Relaxed structures: Li2LuBiS4

In Li2LuBiS4, every Lu atom was replaced by Y or Dy. Each began in the structure of Li2LuBiS4, and the atoms and the lattice relaxed within its symmetry.

Li2LuBiS4 (C2/m), relaxed in PBEsol (VASP):
{"group": "C2/m", "cell": {"a": 12.43, "b": 3.845, "c": 6.74, "beta": 100.22}, "sites": [["Bi", "2a", 0, 0, 0], ["Li", "4i", 0.2474, 0.5, 0.255], ["Lu", "2d", 0, 0.5, 0.5], ["S", "4i", 0.1254, 0, 0.384], ["S", "4i", 0.1308, 0.5, 0.8623]]}

Li2LuBiS4 (C2/m), relaxed in LAK (VASP):
{"group": "C2/m", "cell": {"a": 12.723, "b": 3.915, "c": 6.912, "beta": 99.42}, "sites": [["Bi", "2a", 0, 0, 0], ["Li", "4i", 0.2477, 0, 0.7351], ["Lu", "2d", 0, 0.5, 0.5], ["S", "4i", 0.1227, 0, 0.3804], ["S", "4i", 0.1272, 0.5, 0.8556]]}

Li2LuBiS4 (C2/m), relaxed in revPBE (SIESTA):
{"group": "C2/m", "cell": {"a": 12.851, "b": 3.941, "c": 6.904, "beta": 100.01}, "sites": [["Bi", "2a", 0, 0, 0], ["Li", "4i", 0.2473, 0.5, 0.2542], ["Lu", "2d", 0, 0.5, 0.5], ["S", "4i", 0.1231, 0, 0.384], ["S", "4i", 0.1286, 0.5, 0.86]]}

Li2YBiS4 (C2/m), relaxed in LAK (VASP):
{"group": "C2/m", "cell": {"a": 12.814, "b": 3.972, "c": 6.934, "beta": 100.13}, "sites": [["Bi", "2a", 0, 0, 0], ["Li", "4i", 0.2478, 0.5, 0.2526], ["S", "4i", 0.1246, 0, 0.3799], ["S", "4i", 0.1282, 0.5, 0.8664], ["Y", "2d", 0, 0.5, 0.5]]}

Li2YBiS4 (C2/m), relaxed in revPBE (SIESTA):
{"group": "C2/m", "cell": {"a": 12.887, "b": 3.983, "c": 6.941, "beta": 100.16}, "sites": [["Bi", "2a", 0, 0, 0], ["Li", "4i", 0.2455, 0.5, 0.2499], ["S", "4i", 0.1246, 0, 0.3819], ["S", "4i", 0.129, 0.5, 0.8656], ["Y", "2d", 0, 0.5, 0.5]]}
